Relaxed structures: La4AgZn3

In La4AgZn3, one La atom in 16 (next to 4 Ag, 6 La and 4 Zn) was replaced by Sc, Y or Zr. All runs used one cell of 32 atoms, in which the atoms and the lattice relaxed.

La4AgZn3 (P4/mmm), relaxed in HSE03:
{"group": "P4/mmm", "cell": {"a": 3.814, "c": 15.05}, "sites": [["Ag", "1c", 0.5, 0.5, 0], ["La", "2g", 0, 0, 0.1311], ["La", "2g", 0, 0, 0.3744], ["Zn", "1d", 0.5, 0.5, 0.5], ["Zn", "2h", 0.5, 0.5, 0.2545]]}

Sc substituting for La (next to 4 Ag, 6 La and 4 Zn) in La4AgZn3 (P4/mmm), 1 in 16, relaxed in r2SCAN:
{"group": "I4mm", "cell": {"a": 7.429, "c": 30.104}, "sites": [["Ag", "8c", 0.2208, 0.2208, 0.0043], ["La", "2a", 0, 0, 0.1924], ["La", "2a", 0, 0, 0.3017], ["La", "2a", 0, 0, 0.4449], ["La", "2a", 0, 0, 0.5677], ["La", "2a", 0, 0, 0.6764], ["La", "2a", 0, 0, 0.8197], ["La", "2a", 0, 0, 0.9291], ["La", "4b", 0, 0.5, 0.0647], ["La", "4b", 0, 0.5, 0.187], ["La", "4b", 0, 0.5, 0.313], ["La", "4b", 0, 0.5, 0.4359], ["Sc", "2a", 0, 0, 0.0658], ["Zn", "8c", 0.219, 0.219, 0.3738], ["Zn", "8c", 0.2219, 0.2219, 0.7495], ["Zn", "8c", 0.223, 0.223, 0.1226]]}

Sc substituting for La (next to 4 Ag, 6 La and 4 Zn) in La4AgZn3 (P4/mmm), 1 in 16, relaxed in PBEsol:
{"group": "I4mm", "cell": {"a": 7.296, "c": 29.655}, "sites": [["Ag", "8c", 0.219, 0.219, 0.0038], ["La", "2a", 0, 0, 0.1938], ["La", "2a", 0, 0, 0.3011], ["La", "2a", 0, 0, 0.4467], ["La", "2a", 0, 0, 0.5668], ["La", "2a", 0, 0, 0.676], ["La", "2a", 0, 0, 0.8211], ["La", "2a", 0, 0, 0.9276], ["La", "4b", 0, 0.5, 0.0646], ["La", "4b", 0, 0.5, 0.1868], ["La", "4b", 0, 0.5, 0.3127], ["La", "4b", 0, 0.5, 0.436], ["Sc", "2a", 0, 0, 0.0657], ["Zn", "8c", 0.2162, 0.2162, 0.3738], ["Zn", "8c", 0.2199, 0.2199, 0.7494], ["Zn", "8c", 0.2221, 0.2221, 0.1232]]}

Sc substituting for La (next to 4 Ag, 6 La and 4 Zn) in La4AgZn3 (P4/mmm), 1 in 16, relaxed in HSE03:
{"group": "I4mm", "cell": {"a": 7.562, "c": 29.956}, "sites": [["Ag", "8c", 0.2259, 0.2259, 0.0046], ["La", "2a", 0, 0, 0.1878], ["La", "2a", 0, 0, 0.3089], ["La", "2a", 0, 0, 0.4402], ["La", "2a", 0, 0, 0.5646], ["La", "2a", 0, 0, 0.6804], ["La", "2a", 0, 0, 0.8145], ["La", "2a", 0, 0, 0.9326], ["La", "4b", 0, 0.5, 0.0651], ["La", "4b", 0, 0.5, 0.187], ["La", "4b", 0, 0.5, 0.3129], ["La", "4b", 0, 0.5, 0.4361], ["Sc", "2a", 0, 0, 0.0663], ["Zn", "8c", 0.2336, 0.2336, 0.1228], ["Zn", "8c", 0.2381, 0.2381, 0.3738], ["Zn", "8c", 0.2404, 0.2404, 0.7494]]}

Sc substituting for La (next to 4 Ag, 6 La and 4 Zn) in La4AgZn3 (P4/mmm), 1 in 16, relaxed in HSE06:
{"group": "I4mm", "cell": {"a": 7.56, "c": 29.909}, "sites": [["Ag", "8c", 0.2272, 0.2272, 0.0044], ["La", "2a", 0, 0, 0.1882], ["La", "2a", 0, 0, 0.3087], ["La", "2a", 0, 0, 0.4403], ["La", "2a", 0, 0, 0.566], ["La", "2a", 0, 0, 0.6796], ["La", "2a", 0, 0, 0.8147], ["La", "2a", 0, 0, 0.9327], ["La", "4b", 0, 0.5, 0.0651], ["La", "4b", 0, 0.5, 0.1867], ["La", "4b", 0, 0.5, 0.3131], ["La", "4b", 0, 0.5, 0.436], ["Sc", "2a", 0, 0, 0.0661], ["Zn", "8c", 0.2322, 0.2322, 0.1229], ["Zn", "8c", 0.2376, 0.2376, 0.3737], ["Zn", "8c", 0.2393, 0.2393, 0.7495]]}

Y substituting for La (next to 4 Ag, 6 La and 4 Zn) in La4AgZn3 (P4/mmm), 1 in 16, relaxed in r2SCAN:
{"group": "I4mm", "cell": {"a": 7.526, "c": 29.857}, "sites": [["Ag", "8c", 0.2352, 0.2352, 0.0021], ["La", "2a", 0, 0, 0.1909], ["La", "2a", 0, 0, 0.307], ["La", "2a", 0, 0, 0.44], ["La", "2a", 0, 0, 0.5674], ["La", "2a", 0, 0, 0.681], ["La", "2a", 0, 0, 0.8166], ["La", "2a", 0, 0, 0.9309], ["La", "4b", 0, 0.5, 0.0649], ["La", "4b", 0, 0.5, 0.187], ["La", "4b", 0, 0.5, 0.3131], ["La", "4b", 0, 0.5, 0.4353], ["Y", "2a", 0, 0, 0.0648], ["Zn", "8c", 0.2343, 0.2343, 0.3735], ["Zn", "8c", 0.2349, 0.2349, 0.7498], ["Zn", "8c", 0.2353, 0.2353, 0.1249]]}

Y substituting for La (next to 4 Ag, 6 La and 4 Zn) in La4AgZn3 (P4/mmm), 1 in 16, relaxed in PBEsol:
{"group": "I4mm", "cell": {"a": 7.406, "c": 29.307}, "sites": [["Ag", "8c", 0.2315, 0.2315, 0.0017], ["La", "2a", 0, 0, 0.1913], ["La", "2a", 0, 0, 0.3063], ["La", "2a", 0, 0, 0.4418], ["La", "2a", 0, 0, 0.566], ["La", "2a", 0, 0, 0.6809], ["La", "2a", 0, 0, 0.818], ["La", "2a", 0, 0, 0.9295], ["La", "4b", 0, 0.5, 0.0647], ["La", "4b", 0, 0.5, 0.1869], ["La", "4b", 0, 0.5, 0.3128], ["La", "4b", 0, 0.5, 0.4355], ["Y", "2a", 0, 0, 0.0653], ["Zn", "8c", 0.2309, 0.2309, 0.3734], ["Zn", "8c", 0.2333, 0.2333, 0.7498], ["Zn", "8c", 0.2362, 0.2362, 0.1252]]}

Y substituting for La (next to 4 Ag, 6 La and 4 Zn) in La4AgZn3 (P4/mmm), 1 in 16, relaxed in HSE03:
{"group": "I4mm", "cell": {"a": 7.6, "c": 30.017}, "sites": [["Ag", "8c", 0.2391, 0.2391, 0.0021], ["La", "2a", 0, 0, 0.1876], ["La", "2a", 0, 0, 0.3114], ["La", "2a", 0, 0, 0.4371], ["La", "2a", 0, 0, 0.5654], ["La", "2a", 0, 0, 0.6834], ["La", "2a", 0, 0, 0.8136], ["La", "2a", 0, 0, 0.9339], ["La", "4b", 0, 0.5, 0.0655], ["La", "4b", 0, 0.5, 0.1872], ["La", "4b", 0, 0.5, 0.3129], ["La", "4b", 0, 0.5, 0.4351], ["Y", "2a", 0, 0, 0.065], ["Zn", "8c", 0.2415, 0.2415, 0.1252], ["Zn", "8c", 0.2449, 0.2449, 0.3733], ["Zn", "8c", 0.2456, 0.2456, 0.7498]]}

Y substituting for La (next to 4 Ag, 6 La and 4 Zn) in La4AgZn3 (P4/mmm), 1 in 16, relaxed in HSE06:
{"group": "I4mm", "cell": {"a": 7.598, "c": 29.975}, "sites": [["Ag", "8c", 0.2398, 0.2398, 0.002], ["La", "2a", 0, 0, 0.1878], ["La", "2a", 0, 0, 0.3113], ["La", "2a", 0, 0, 0.4371], ["La", "2a", 0, 0, 0.5659], ["La", "2a", 0, 0, 0.683], ["La", "2a", 0, 0, 0.8138], ["La", "2a", 0, 0, 0.9338], ["La", "4b", 0, 0.5, 0.0655], ["La", "4b", 0, 0.5, 0.187], ["La", "4b", 0, 0.5, 0.313], ["La", "4b", 0, 0.5, 0.435], ["Y", "2a", 0, 0, 0.065], ["Zn", "8c", 0.2407, 0.2407, 0.1253], ["Zn", "8c", 0.2447, 0.2447, 0.3732], ["Zn", "8c", 0.2449, 0.2449, 0.7498]]}

Zr substituting for La (next to 4 Ag, 6 La and 4 Zn) in La4AgZn3 (P4/mmm), 1 in 16, relaxed in r2SCAN:
{"group": "I4mm", "cell": {"a": 7.376, "c": 30.417}, "sites": [["Ag", "8c", 0.2164, 0.2164, 0.0038], ["La", "2a", 0, 0, 0.195], ["La", "2a", 0, 0, 0.3003], ["La", "2a", 0, 0, 0.4467], ["La", "2a", 0, 0, 0.5688], ["La", "2a", 0, 0, 0.675], ["La", "2a", 0, 0, 0.8208], ["La", "2a", 0, 0, 0.9274], ["La", "4b", 0, 0.5, 0.0642], ["La", "4b", 0, 0.5, 0.1871], ["La", "4b", 0, 0.5, 0.3129], ["La", "4b", 0, 0.5, 0.4354], ["Zn", "8c", 0.213, 0.213, 0.3739], ["Zn", "8c", 0.2171, 0.2171, 0.7492], ["Zn", "8c", 0.2204, 0.2204, 0.1227], ["Zr", "2a", 0, 0, 0.0682]]}

Zr substituting for La (next to 4 Ag, 6 La and 4 Zn) in La4AgZn3 (P4/mmm), 1 in 16, relaxed in PBEsol:
{"group": "I4mm", "cell": {"a": 7.248, "c": 29.962}, "sites": [["Ag", "8c", 0.2156, 0.2156, 0.0031], ["La", "2a", 0, 0, 0.1959], ["La", "2a", 0, 0, 0.3], ["La", "2a", 0, 0, 0.4479], ["La", "2a", 0, 0, 0.5674], ["La", "2a", 0, 0, 0.6748], ["La", "2a", 0, 0, 0.8218], ["La", "2a", 0, 0, 0.926], ["La", "4b", 0, 0.5, 0.0643], ["La", "4b", 0, 0.5, 0.1872], ["La", "4b", 0, 0.5, 0.3126], ["La", "4b", 0, 0.5, 0.4357], ["Zn", "8c", 0.2121, 0.2121, 0.3739], ["Zn", "8c", 0.2161, 0.2161, 0.7492], ["Zn", "8c", 0.2203, 0.2203, 0.1235], ["Zr", "2a", 0, 0, 0.0677]]}

Zr substituting for La (next to 4 Ag, 6 La and 4 Zn) in La4AgZn3 (P4/mmm), 1 in 16, relaxed in HSE03:
{"group": "I4mm", "cell": {"a": 7.527, "c": 30.116}, "sites": [["Ag", "8c", 0.219, 0.219, 0.0052], ["La", "2a", 0, 0, 0.1898], ["La", "2a", 0, 0, 0.307], ["La", "2a", 0, 0, 0.4415], ["La", "2a", 0, 0, 0.5648], ["La", "2a", 0, 0, 0.6794], ["La", "2a", 0, 0, 0.8154], ["La", "2a", 0, 0, 0.9302], ["La", "4b", 0, 0.5, 0.0646], ["La", "4b", 0, 0.5, 0.1867], ["La", "4b", 0, 0.5, 0.3132], ["La", "4b", 0, 0.5, 0.4363], ["Zn", "8c", 0.2319, 0.2319, 0.1219], ["Zn", "8c", 0.2334, 0.2334, 0.3739], ["Zn", "8c", 0.2373, 0.2373, 0.7491], ["Zr", "2a", 0, 0, 0.0699]]}

Zr substituting for La (next to 4 Ag, 6 La and 4 Zn) in La4AgZn3 (P4/mmm), 1 in 16, relaxed in HSE06:
{"group": "I4mm", "cell": {"a": 7.52, "c": 30.098}, "sites": [["Ag", "8c", 0.2188, 0.2188, 0.0052], ["La", "2a", 0, 0, 0.1904], ["La", "2a", 0, 0, 0.3061], ["La", "2a", 0, 0, 0.4416], ["La", "2a", 0, 0, 0.5659], ["La", "2a", 0, 0, 0.6791], ["La", "2a", 0, 0, 0.8157], ["La", "2a", 0, 0, 0.9297], ["La", "4b", 0, 0.5, 0.0644], ["La", "4b", 0, 0.5, 0.1866], ["La", "4b", 0, 0.5, 0.3136], ["La", "4b", 0, 0.5, 0.4362], ["Zn", "8c", 0.231, 0.231, 0.1218], ["Zn", "8c", 0.2317, 0.2317, 0.3737], ["Zn", "8c", 0.2357, 0.2357, 0.7492], ["Zr", "2a", 0, 0, 0.0698]]}
